Computed properties of YB5C (P4mm)

YB5C was built from LaB5C (P4mm; itself made from LaB6 by substitution) by replacing La by Y.

Method
VASP relaxed the cell in PBE, with PBE PAW potentials (B, C, Y_sv), a 520 eV cutoff, Gaussian smearing of 0.1 eV. A copy was also relaxed with the machine-learned potential MACE-MPA-0.

Computing times, on virtual CPUs of a shared server
Method | k-points | One run
PBE (VASP) | 10×10×10 | 46 s on 2 CPUs
MACE-MPA-0 | n/a | under 1 s on 1 CPU
One run is the wall time to compute the 7-atom cell from scratch, at fixed geometry with those k-points, plus any analysis of its bands, orbitals and charges, which differs between methods.

A machine-learned potential finds that this structure, once disturbed, distorts and gains at least 9 meV per atom. The density of states is a broadened average over interpolated bands, and can be 20% or more from the value at the Fermi level itself. The formation energy's elemental references include diamond-cubic C.

Structure
Tetragonal, P4mm (No. 99), with a = 4.148 Å, c = 3.879 Å
B 4f (0.196, 1/2, 0.495), 1b (1/2, 1/2, 0.173)
C 1b (1/2, 1/2, 0.777)
Y 1a (0, 0, 0.070)

Stability
At 0 K, MACE-MPA-0 finds almost no stiffness against one strain.

Properties
Method | Formation energy (eV/atom) | Volume per atom (Å³) | Density of states at E_F (states/eV per atom)
PBE | −0.187 | 9.54 | 0.26
MACE-MPA-0 | −0.339 | 9.63 | n/a

It has no band gap in PBE, and the states at the Fermi level are mainly Y d and B p.